Relaxed structures: W2S3Se

Hydrostatic pressure was applied to W2S3Se. The atoms and the lattice relaxed at each pressure.

W2S3Se (Cm), at 1 GPa, relaxed in PBE+D3(BJ):
{"group": "Cm", "cell": {"a": 12.268, "b": 3.18, "c": 5.503, "beta": 98.49}, "sites": [["S", "2a", 0.1255, 0, 0.3747], ["S", "2a", 0.3669, 0.5, 0.2908], ["S", "2a", 0.3696, 0, 0.7892], ["Se", "2a", 0.1388, 0.5, 0.8788], ["W", "2a", 0.4965, 0.5, 0.0016], ["W", "2a", 0.4967, 0, 0.4961]]}

W2S3Se (Cm), at 2 GPa, relaxed in PBE+D3(BJ):
{"group": "Cm", "cell": {"a": 12.138, "b": 3.173, "c": 5.49, "beta": 98.57}, "sites": [["S", "2a", 0.127, 0, 0.3752], ["S", "2a", 0.3654, 0.5, 0.2905], ["S", "2a", 0.3682, 0, 0.7886], ["Se", "2a", 0.1402, 0.5, 0.8794], ["W", "2a", 0.4964, 0.5, 0.0016], ["W", "2a", 0.4967, 0, 0.496]]}

W2S3Se (Cm), at 3 GPa, relaxed in PBE+D3(BJ):
{"group": "Cm", "cell": {"a": 12.03, "b": 3.165, "c": 5.477, "beta": 98.63}, "sites": [["S", "2a", 0.1283, 0, 0.3756], ["S", "2a", 0.3642, 0.5, 0.2902], ["S", "2a", 0.3669, 0, 0.788], ["Se", "2a", 0.1414, 0.5, 0.8798], ["W", "2a", 0.4964, 0.5, 0.0017], ["W", "2a", 0.4967, 0, 0.496]]}

W2S3Se (Cm), at 4 GPa, relaxed in PBE+D3(BJ):
{"group": "Cm", "cell": {"a": 11.938, "b": 3.158, "c": 5.465, "beta": 98.69}, "sites": [["S", "2a", 0.1294, 0, 0.376], ["S", "2a", 0.3631, 0.5, 0.2899], ["S", "2a", 0.3659, 0, 0.7875], ["Se", "2a", 0.1425, 0.5, 0.8802], ["W", "2a", 0.4963, 0.5, 0.0017], ["W", "2a", 0.4968, 0, 0.496]]}
